Relaxed structures: CeSF

Films of CeSF were cut with (001) or (100) faces. Each has the bulk's composition, and bare surfaces. The in-plane lattice was held at the bulk's, and all atoms relaxed.

The (001) surface of CeSF (P4/nmm), 13.8 Å film, spin-polarized, relaxed in PBEsol:
12
Lattice="3.8864 0 0 0 3.8864 0 0 0 24.7602" pbc="T T F"
S 1.943 0 6.415
Ce 0 1.943 7.325
F 0 0 8.934
F 1.943 1.943 8.934
Ce 1.943 0 10.55
S 0 1.943 11.36
S 1.943 0 13.4
Ce 0 1.943 14.21
F 0 0 15.826
F 1.943 1.943 15.826
Ce 1.943 0 17.435
S 0 1.943 18.345

The (001) surface of CeSF (P4/nmm), 13.8 Å film, spin-polarized, relaxed in r2SCAN:
12
Lattice="3.9775 0 0 0 3.9775 0 0 0 24.7602" pbc="T T F"
S 1.989 0 6.381
Ce 0 1.989 7.291
F 0 0 8.905
F 1.989 1.989 8.905
Ce 1.989 0 10.497
S 0 1.989 11.339
S 1.989 0 13.421
Ce 0 1.989 14.263
F 0 0 15.855
F 1.989 1.989 15.855
Ce 1.989 0 17.469
S 0 1.989 18.38

The (100) surface of CeSF (P4/nmm), 13.6 Å film, spin-polarized, relaxed in PBEsol:
21
Lattice="3.8864 0 0 0 6.8989 0 0 0 24.6592" pbc="T T F"
F 1.943 5.712 5.503
S 0 2.468 6.506
Ce 0 5.144 6.581
F 0 0.085 8.298
Ce 1.943 1.827 8.408
S 1.943 4.632 8.507
F 1.943 0.183 10.352
S 0 2.598 10.375
Ce 0 5.47 10.407
F 0 0.19 12.33
Ce 1.943 1.813 12.33
S 1.943 4.658 12.33
F 1.943 0.183 14.307
S 0 2.598 14.284
Ce 0 5.47 14.253
S 1.943 4.632 16.152
Ce 1.943 1.827 16.251
F 0 0.085 16.362
Ce 0 5.144 18.078
S 0 2.468 18.154
F 1.943 5.712 19.156
